Relaxed structures: VPt3S8

In VPt3S8, one Pt atom in 9 (site 1 of 2) was replaced by Rh or Bi. All runs used one cell of 36 atoms, in which the atoms and the lattice relaxed.

VPt3S8 (P-3m1), spin-polarized, relaxed in r2SCAN+D3(BJ):
{"group": "P-3m1", "cell": {"a": 3.503, "c": 20.787}, "sites": [["Pt", "1a", 0, 0, 0], ["Pt", "2c", 0, 0, 0.2511], ["S", "2d", "1/3", "2/3", 0.191], ["S", "2d", "1/3", "2/3", 0.4369], ["S", "2d", "1/3", "2/3", 0.6889], ["S", "2d", "1/3", "2/3", 0.9399], ["V", "1b", 0, 0, 0.5]]}

VPt3S8 (P-3m1), spin-polarized, relaxed in rVV10:
{"group": "P-3m1", "cell": {"a": 3.571, "c": 20.67}, "sites": [["Pt", "1a", 0, 0, 0], ["Pt", "2c", 0, 0, 0.2489], ["S", "2d", "1/3", "2/3", 0.1876], ["S", "2d", "1/3", "2/3", 0.4363], ["S", "2d", "1/3", "2/3", 0.6896], ["S", "2d", "1/3", "2/3", 0.9385], ["V", "1b", 0, 0, 0.5]]}

VPt3S8 (P-3m1), spin-polarized, relaxed in HSE06+D3(BJ):
{"group": "P-3m1", "cell": {"a": 3.481, "c": 19.777}, "sites": [["Pt", "1a", 0, 0, 0], ["Pt", "2c", 0, 0, 0.2437], ["S", "2d", "1/3", "2/3", 0.062], ["S", "2d", "1/3", "2/3", 0.3061], ["S", "2d", "1/3", "2/3", 0.5657], ["S", "2d", "1/3", "2/3", 0.8182], ["V", "1b", 0, 0, 0.5]]}

Rh substituting for Pt (site 1 of 2) in VPt3S8 (P-3m1), 1 in 9, spin-polarized, relaxed in r2SCAN+D3(BJ):
{"group": "P-31m", "cell": {"a": 6.076, "c": 20.131}, "sites": [["Pt", "2c", "1/3", "2/3", 0], ["Pt", "2e", 0, 0, 0.2429], ["Pt", "4h", "1/3", "2/3", 0.2428], ["Rh", "1a", 0, 0, 0], ["S", "6k", 0, 0.3308, 0.061], ["S", "6k", 0, 0.333, 0.8186], ["S", "6k", 0, 0.3333, 0.5651], ["S", "6k", 0, 0.3336, 0.3051], ["V", "1b", 0, 0, 0.5], ["V", "2d", "1/3", "2/3", 0.5]]}

Rh substituting for Pt (site 1 of 2) in VPt3S8 (P-3m1), 1 in 9, spin-polarized, relaxed in rVV10:
{"group": "P-31m", "cell": {"a": 6.184, "c": 20.338}, "sites": [["Pt", "2c", "1/3", "2/3", 0], ["Pt", "2e", 0, 0, 0.2442], ["Pt", "4h", "1/3", "2/3", 0.2441], ["Rh", "1a", 0, 0, 0], ["S", "6k", 0, 0.3305, 0.0616], ["S", "6k", 0, 0.333, 0.818], ["S", "6k", 0, 0.3333, 0.5648], ["S", "6k", 0, 0.3335, 0.3069], ["V", "1b", 0, 0, 0.5], ["V", "2d", "1/3", "2/3", 0.5]]}

Rh substituting for Pt (site 1 of 2) in VPt3S8 (P-3m1), 1 in 9, spin-polarized, relaxed in HSE06+D3(BJ):
{"group": "P-31m", "cell": {"a": 6.029, "c": 19.376}, "sites": [["Pt", "2c", "1/3", "2/3", 0], ["Pt", "2e", 0, 0, 0.238], ["Pt", "4h", "1/3", "2/3", 0.2378], ["Rh", "1a", 0, 0, 0], ["S", "6k", 0, 0.3306, 0.0624], ["S", "6k", 0, 0.3328, 0.825], ["S", "6k", 0, 0.3333, 0.5671], ["S", "6k", 0, 0.3337, 0.3017], ["V", "1b", 0, 0, 0.5], ["V", "2d", "1/3", "2/3", 0.5]]}

Bi substituting for Pt (site 1 of 2) in VPt3S8 (P-3m1), 1 in 9, spin-polarized, relaxed in r2SCAN+D3(BJ):
{"group": "P-31m", "cell": {"a": 6.094, "c": 21.393}, "sites": [["Bi", "1a", 0, 0, 0], ["Pt", "2c", "1/3", "2/3", 0], ["Pt", "2e", 0, 0, 0.2596], ["Pt", "4h", "1/3", "2/3", 0.2588], ["S", "6k", 0, 0.3315, 0.7992], ["S", "6k", 0, 0.3332, 0.5611], ["S", "6k", 0, 0.3344, 0.3169], ["S", "6k", 0, 0.3679, 0.0654], ["V", "1b", 0, 0, 0.5], ["V", "2d", "1/3", "2/3", 0.5]]}

Bi substituting for Pt (site 1 of 2) in VPt3S8 (P-3m1), 1 in 9, spin-polarized, relaxed in rVV10:
{"group": "P-31m", "cell": {"a": 6.214, "c": 21.22}, "sites": [["Bi", "1a", 0, 0, 0], ["Pt", "2c", "1/3", "2/3", 0], ["Pt", "2e", 0, 0, 0.2572], ["Pt", "4h", "1/3", "2/3", 0.2562], ["S", "6k", 0, 0.3312, 0.8031], ["S", "6k", 0, 0.3332, 0.5618], ["S", "6k", 0, 0.3346, 0.3158], ["S", "6k", 0, 0.3679, 0.0671], ["V", "1b", 0, 0, 0.5], ["V", "2d", "1/3", "2/3", 0.5]]}

Bi substituting for Pt (site 1 of 2) in VPt3S8 (P-3m1), 1 in 9, spin-polarized, relaxed in HSE06+D3(BJ):
{"group": "P-31m", "cell": {"a": 6.044, "c": 20.629}, "sites": [["Bi", "1a", 0, 0, 0], ["Pt", "2c", "1/3", "2/3", 0], ["Pt", "2e", 0, 0, 0.2551], ["Pt", "4h", "1/3", "2/3", 0.2537], ["S", "6k", 0, 0.3302, 0.8054], ["S", "6k", 0, 0.3332, 0.5629], ["S", "6k", 0, 0.3354, 0.3136], ["S", "6k", 0, 0.3666, 0.067], ["V", "1b", 0, 0, 0.5], ["V", "2d", "1/3", "2/3", 0.5]]}
